Relaxed structures: ScInSi2O7

Biaxial strain was applied to ScInSi2O7 in the (001) plane. Positive strain is tensile. The atoms and the rest of the lattice relaxed, so that the only stress is the imposed one.

ScInSi2O7 (Imma), -1% biaxial strain in the (001) plane, relaxed in r2SCAN (VASP):
{"group": "Imma", "cell": {"a": 6.518, "b": 6.623, "c": 9.415}, "sites": [["In", "4c", 0.25, 0.25, 0.25], ["O", "4e", 0, 0.25, 0.0728], ["O", "4e", 0, 0.25, 0.3794], ["O", "4e", 0, 0.25, 0.6783], ["O", "16j", 0.1997, 0.0549, 0.8769], ["Sc", "4b", 0, 0, 0.5], ["Si", "4a", 0, 0, 0], ["Si", "4d", 0.25, 0.25, 0.75]]}

ScInSi2O7 (Imma), -1% biaxial strain in the (001) plane, relaxed in PBEsol (VASP):
{"group": "Imma", "cell": {"a": 6.515, "b": 6.632, "c": 9.414}, "sites": [["In", "4d", 0.25, 0.25, 0.75], ["O", "4e", 0, 0.25, 0.3225], ["O", "4e", 0, 0.25, 0.6198], ["O", "4e", 0, 0.25, 0.9262], ["O", "16j", 0.2007, 0.0548, 0.1228], ["Sc", "4b", 0, 0, 0.5], ["Si", "4a", 0, 0, 0], ["Si", "4c", 0.25, 0.25, 0.25]]}

ScInSi2O7 (Imma), -2% biaxial strain in the (001) plane, relaxed in r2SCAN (VASP):
{"group": "Imma", "cell": {"a": 6.453, "b": 6.556, "c": 9.474}, "sites": [["In", "4d", 0.25, 0.25, 0.75], ["O", "4e", 0, 0.25, 0.321], ["O", "4e", 0, 0.25, 0.6206], ["O", "4e", 0, 0.25, 0.9285], ["O", "16j", 0.2001, 0.0542, 0.1232], ["Sc", "4b", 0, 0, 0.5], ["Si", "4a", 0, 0, 0], ["Si", "4c", 0.25, 0.25, 0.25]]}

ScInSi2O7 (Imma), -2% biaxial strain in the (001) plane, relaxed in PBEsol (VASP):
{"group": "Imma", "cell": {"a": 6.449, "b": 6.565, "c": 9.474}, "sites": [["In", "4d", 0.25, 0.25, 0.75], ["O", "4e", 0, 0.25, 0.322], ["O", "4e", 0, 0.25, 0.6198], ["O", "4e", 0, 0.25, 0.9275], ["O", "16j", 0.201, 0.0541, 0.1229], ["Sc", "4b", 0, 0, 0.5], ["Si", "4a", 0, 0, 0], ["Si", "4c", 0.25, 0.25, 0.25]]}

ScInSi2O7 (Imma), -3% biaxial strain in the (001) plane, relaxed in r2SCAN (VASP):
{"group": "Imma", "cell": {"a": 6.387, "b": 6.489, "c": 9.536}, "sites": [["In", "4d", 0.25, 0.25, 0.75], ["O", "4e", 0, 0.25, 0.3205], ["O", "4e", 0, 0.25, 0.6206], ["O", "4e", 0, 0.25, 0.9298], ["O", "16j", 0.2005, 0.0535, 0.1234], ["Sc", "4b", 0, 0, 0.5], ["Si", "4a", 0, 0, 0], ["Si", "4c", 0.25, 0.25, 0.25]]}

ScInSi2O7 (Imma), -3% biaxial strain in the (001) plane, relaxed in PBEsol (VASP):
{"group": "Imma", "cell": {"a": 6.384, "b": 6.498, "c": 9.536}, "sites": [["In", "4d", 0.25, 0.25, 0.75], ["O", "4e", 0, 0.25, 0.3215], ["O", "4e", 0, 0.25, 0.6198], ["O", "4e", 0, 0.25, 0.9288], ["O", "16j", 0.2014, 0.0534, 0.1231], ["Sc", "4b", 0, 0, 0.5], ["Si", "4a", 0, 0, 0], ["Si", "4c", 0.25, 0.25, 0.25]]}

ScInSi2O7 (Imma), -3% biaxial strain in the (001) plane, other dimensions held, relaxed in r2SCAN (VASP):
{"group": "Imma", "cell": {"a": 6.387, "b": 6.489, "c": 9.358}, "sites": [["In", "4d", 0.25, 0.25, 0.75], ["O", "4e", 0, 0.25, 0.3218], ["O", "4e", 0, 0.25, 0.6204], ["O", "4e", 0, 0.25, 0.9282], ["O", "16j", 0.2001, 0.0541, 0.1233], ["Sc", "4b", 0, 0, 0.5], ["Si", "4a", 0, 0, 0], ["Si", "4c", 0.25, 0.25, 0.25]]}

ScInSi2O7 (Imma), -3% biaxial strain in the (001) plane, other dimensions held, relaxed in PBEsol (VASP):
{"group": "Imma", "cell": {"a": 6.384, "b": 6.498, "c": 9.357}, "sites": [["In", "4d", 0.25, 0.25, 0.75], ["O", "4e", 0, 0.25, 0.3228], ["O", "4e", 0, 0.25, 0.6196], ["O", "4e", 0, 0.25, 0.9271], ["O", "16j", 0.2011, 0.054, 0.123], ["Sc", "4b", 0, 0, 0.5], ["Si", "4a", 0, 0, 0], ["Si", "4c", 0.25, 0.25, 0.25]]}
